Relaxed structures: Ca6Zn5Ga

One point defect at a time was put into Ca6Zn5Ga: Ca vacancy (next to 1 Ga and 7 Zn); Zn vacancy (site 1 of 3). The perfect cell has 36 atoms. Its lattice was held, and the atoms relaxed.

Ca6Zn5Ga (Cmmm), relaxed in PBEsol:
{"group": "Cmmm", "cell": {"a": 5.085, "b": 15.28, "c": 7.278}, "sites": [["Ca", "4k", 0, 0, 0.2496], ["Ca", "8n", 0, 0.3335, 0.2498], ["Ga", "2c", 0, 0.5, 0.5], ["Zn", "2b", 0, 0.5, 0], ["Zn", "4i", 0, 0.1671, 0], ["Zn", "4j", 0, 0.1648, 0.5]]}

A neutral Ca vacancy (next to 1 Ga and 7 Zn) in Ca6Zn5Ga (Cmmm), 36-atom cell, relaxed in r2SCAN:
35
Lattice="5.1472 0 -7.3422 -7.7208 -7.7346 0 -7.7208 7.7346 0" pbc="T T T"
Zn -2.62 -5.084 -7.339
Zn -2.604 -0.084 -7.278
Zn -5.463 -2.578 -7.138
Zn -0.032 -2.583 -7.115
Zn -2.304 5.163 -7.145
Zn -0.008 3.749 -6.592
Zn -7.745 -1.198 -6.52
Ca 0.024 0.103 -5.56
Ca -7.713 2.476 -5.564
Ca -5.115 -5.174 -5.54
Ca -5.101 0.003 -5.522
Ca -10.357 0.075 -5.519
Ca -2.604 2.521 -5.516
Ca -5.04 5.176 -5.521
Ca -2.676 -2.585 -5.394
Zn -9.256 -2.558 -4.443
Zn -6.384 -2.585 -4.414
Zn 0.035 -2.575 -3.88
Zn -7.757 -4.864 -3.793
Ga -7.763 -0.238 -3.807
Zn -5.171 2.49 -3.768
Ga -5.175 -7.624 -3.736
Ga -2.49 0.024 -3.676
Zn -10.197 2.547 -3.613
Ca -5.132 -0.305 -1.969
Ca -5.164 5.201 -1.982
Ca -5.15 -4.931 -1.941
Ca 0.094 0.12 -1.861
Ca -10.383 -0.007 -1.818
Ca -7.589 2.459 -1.823
Ca -2.673 2.554 -1.809
Ca -2.275 -2.577 -1.745
Ca -7.934 -2.57 -1.623
Zn -2.502 -0.041 -0.028
Zn -10.206 2.611 -0.016

A neutral Ca vacancy (next to 1 Ga and 7 Zn) in Ca6Zn5Ga (Cmmm), 36-atom cell, relaxed in PBEsol:
35
Lattice="5.0845 0 -7.2783 -7.6268 -7.64 0 -7.6268 7.64 0" pbc="T T T"
Zn -2.583 -5.02 -7.274
Zn -2.58 -0.079 -7.226
Zn -5.374 -2.547 -7.082
Zn -0.021 -2.548 -7.069
Zn -2.275 5.096 -7.097
Zn -0.01 3.668 -6.564
Zn -7.654 -1.166 -6.496
Ca -5.047 -5.104 -5.484
Ca -5.042 -0.002 -5.468
Ca -10.229 0.075 -5.475
Ca 0.024 0.115 -5.529
Ca -7.615 2.448 -5.517
Ca -2.581 2.49 -5.467
Ca -4.972 5.11 -5.478
Ca -2.634 -2.553 -5.346
Zn -6.339 -2.554 -4.379
Zn -9.22 -2.526 -4.343
Zn 0.043 -2.515 -3.826
Ga -5.117 -7.532 -3.713
Zn -7.674 -4.847 -3.743
Ga -7.678 -0.21 -3.75
Zn -5.107 2.446 -3.733
Ga -2.439 0.031 -3.629
Zn -10.061 2.499 -3.576
Ca -5.067 5.125 -1.983
Ca -5.086 -4.867 -1.926
Ca -5.072 -0.285 -1.949
Ca -10.26 -0.014 -1.797
Ca 0.114 0.1 -1.824
Ca -7.488 2.446 -1.798
Ca -2.634 2.537 -1.791
Ca -2.27 -2.547 -1.737
Ca -7.826 -2.539 -1.609
Zn -2.472 -0.039 -0.04
Zn -10.088 2.576 -0.029

A neutral Zn vacancy (site 1 of 3) in Ca6Zn5Ga (Cmmm), 36-atom cell, relaxed in r2SCAN:
{"group": "C2/m", "cell": {"a": 15.442, "b": 15.469, "c": 8.967, "beta": 125.03}, "sites": [["Ca", "4i", 0.0835, 0, 0.7521], ["Ca", "4i", 0.0839, 0.5, 0.2514], ["Ca", "4i", 0.2496, 0, 0.2498], ["Ca", "8j", 0.0826, 0.3338, 0.7487], ["Ca", "8j", 0.0826, 0.1657, 0.2481], ["Ca", "8j", 0.2498, 0.166, 0.7489], ["Ga", "2d", 0, 0.5, 0.5], ["Ga", "4i", 0.1657, 0, 0.5008], ["Zn", "4g", 0, 0.3341, 0], ["Zn", "4h", 0, 0.1648, 0.5], ["Zn", "4i", 0.1661, 0.5, 0.0018], ["Zn", "8j", 0.1675, 0.3332, 0.5007], ["Zn", "8j", 0.1726, 0.1727, 0.0003]]}

A neutral Zn vacancy (site 1 of 3) in Ca6Zn5Ga (Cmmm), 36-atom cell, relaxed in PBEsol:
{"group": "C2/m", "cell": {"a": 15.254, "b": 15.28, "c": 8.878, "beta": 124.94}, "sites": [["Ca", "4i", 0.0831, 0, 0.753], ["Ca", "4i", 0.0833, 0.5, 0.2503], ["Ca", "4i", 0.2489, 0, 0.2491], ["Ca", "8j", 0.0825, 0.3337, 0.7486], ["Ca", "8j", 0.0826, 0.1657, 0.2479], ["Ca", "8j", 0.2498, 0.1664, 0.7489], ["Ga", "2d", 0, 0.5, 0.5], ["Ga", "4i", 0.1667, 0, 0.504], ["Zn", "4g", 0, 0.3334, 0], ["Zn", "4h", 0, 0.164, 0.5], ["Zn", "4i", 0.1673, 0.5, 0.0027], ["Zn", "8j", 0.1674, 0.334, 0.5006], ["Zn", "8j", 0.1723, 0.1724, 0.0001]]}
